Relaxed structures: Na6BiSbO8

In Na6BiSbO8, every Na atom was replaced by Li, K or Ag. Each began in the structure of Na6BiSbO8, and the atoms and the lattice relaxed within its symmetry.

Ag6BiSbO8 (P2), held on the lattice of Na6BiSbO8, relaxed in PBEsol (VASP):
{"group": "P2", "cell": {"a": 5.568, "b": 6.657, "c": 5.838, "beta": 109.71}, "sites": [["Ag", "1a", 0, 0.6211, 0], ["Ag", "1b", 0, 0.3918, 0.5], ["Ag", "1b", 0, 0.8578, 0.5], ["Ag", "1c", 0.5, 0.3751, 0], ["Ag", "1d", 0.5, 0.1298, 0.5], ["Ag", "1d", 0.5, 0.6263, 0.5], ["Bi", "1a", 0, 0.1466, 0], ["O", "2e", 0.2321, 0.3709, 0.2739], ["O", "2e", 0.2724, 0.0786, 0.7869], ["O", "2e", 0.2746, 0.8866, 0.2106], ["O", "2e", 0.2877, 0.656, 0.7849], ["Sb", "1c", 0.5, 0.8673, 0]]}
